Orthorhombic Ni4Pt3 from first principles

Ni4Pt3 was built from Rh4Pt3 (Imm2) by replacing Rh by Ni.

Method
Structure relaxed by PBEsol in the program VASP. Also run on that structure: r2SCAN (VASP). Relaxed separately: the machine-learned potential PET-OMat-S.

Computing times, on virtual CPUs of a shared Intel Xeon server
Method | k-points | One run
PBEsol (VASP) | 13×13×13 | not given
r2SCAN (VASP) | 13×13×13 | not given
PET-OMat-S | n/a | under 1 s on 1 CPU
PBEsol+DMFT (w2dynamics) | 14×14×14 | 27 min on 16 CPUs
One run is the wall time to compute the 7-atom cell from scratch, at fixed geometry with those k-points, plus any analysis of its bands, orbitals and charges, which differs between methods. DMFT's k-points and times are for primitive cells, which can have fewer atoms, and one run covers its bands and all the iterations of its loop.

The density of states is a broadened average over interpolated bands, and can be 20% or more from the value at the Fermi level itself. The spins were started parallel, and another order may lie lower.

Structure
The crystal is orthorhombic (Imm2). Its primitive cell in POSCAR format:
Ni4Pt3
1.0
-2.6557 0 0
0 3.5686 0
1.3279 -1.7843 -9.2835
Ni Pt
4 3
Direct
0.9949 0.9949 0.9898
0.8656 0.8656 0.7312
0.7223 0.7223 0.4445
0.4298 0.4298 0.8596
0.5648 0.5648 0.1297
0.2952 0.2952 0.5905
0.1492 0.1492 0.2983

Properties
Formation energy (eV/atom): PBEsol gives −0.034, PET-OMat-S gives −0.049
Spin moment per atom (μB): PBEsol gives 0.53, r2SCAN gives 0.61
Volume per atom (Å³): PBEsol gives 12.57, PET-OMat-S gives 13.04
Bulk modulus (GPa): PET-OMat-S gives 214
Density of states at E_F (states/eV per atom): PBEsol gives 1.57, r2SCAN gives 1.04

It has no band gap in PBEsol, and the states at the Fermi level are mainly Ni d and Pt d. Dynamical mean-field theory (PBEsol+DMFT in w2dynamics; U = 8.5 eV and J = 0.93 eV on Ni d) describes the paramagnet at 600 K. Such results depend on U and J. The paramagnet is a Fermi liquid. It has a mass enhancement of 1.8 and no large unscreened d moment.

Stability
At 0 K, PET-OMat-S finds no imaginary vibration in a supercell of 56 atoms.